Orthorhombic NbOBr3 from first principles

This crystal was built from VOF3 (Pc) by replacing F by Br, then replacing V by Nb.

How was it computed?
The geometry is from r2SCAN+D3(BJ) (VASP, 520 eV cutoff) under symmetry constraints. Values from the hybrid HSE06+D3 (VASP) follow a separate relaxation.

Computing times, on virtual CPUs of a shared Intel Xeon server
Method | k-points | One run
r2SCAN+D3(BJ) (VASP) | 4×3×4 | not given
r2SCAN+D3(BJ) (GPAW) | 4×3×4 | 22 min on 8 CPUs
MS1 (VASP) | 4×3×4 | not given
r2SCAN (VASP) | 4×3×4 | not given
HSE06+D3 (VASP) | 3×2×3 | not given
DD-RSH-CAM (VASP) | 3×2×3 | not given
One run is the wall time to compute the 10-atom cell from scratch, at fixed geometry with those k-points, plus any analysis of its bands, orbitals and charges, which differs between methods. One run of DD-RSH-CAM (VASP) leaves out the run for its permittivity. Semilocal runs correct the energies, forces and stresses of HSE06+D3 (VASP) for a coarse k-mesh, and a single run's time leaves them out.

The cell's proportions changed by 43% as it relaxed. A machine-learned potential finds that this structure, once disturbed, distorts and gains at least 10 meV per atom. The formation energy's elemental references include the Br2 molecule. HSE06+D3 (VASP): In tests on layered crystals, this functional mostly had a layer's own lattice within 1%, but put the layers 2 to 3% too far apart. The HSE06+D3 k-mesh is coarse, which can put its gap about 0.05 eV off.

Where are the atoms?
The crystal is orthorhombic (Aem2). Its primitive cell in POSCAR format:
NbOBr3
1.0
7.4357 0 1.0905
0 8.2636 0
-2.8192 0 4.8397
O Br Nb
2 6 2
Direct
0.0076 0.9852 0.8237
0.0076 0.0148 0.3237
0.6819 0.2279 0.9779
0.6819 0.7721 0.4779
0.3333 0.2279 0.3036
0.3333 0.7721 0.8036
0.0076 0.6417 0.1907
0.0076 0.3583 0.6907
0.0076 0.1563 0.0148
0.0076 0.8437 0.5148

What does the calculation predict?
Property | r2SCAN+D3(BJ) | HSE06+D3
Band gap (eV) | 2.11 | 3.01
Formation energy (eV/atom) | −1.679 | n/a
Volume per atom (Å³) | 32.28 | 35.64
Harmonic-mean electron mass (m_e) | n/a | 3.386

In r2SCAN+D3(BJ) the gap is indirect; the valence edge is mainly Br p; the conduction edge is mainly Nb d. The hybrid DD-RSH-CAM in the program VASP disagrees on the band gap, giving 3.95 eV. Rev-vdW-DF2 in the program VASP disagrees on the harmonic-mean electron mass, giving 2.351 m_e.

What has been measured?
A sample of this composition has been made, with a cell that fits P-421m (quoted by Sun et al., 2022).

What is known of its stability?
At 0 K, the machine-learned potential PET-OMat-S+D3(BJ) finds a vibration that is very soft or unstable.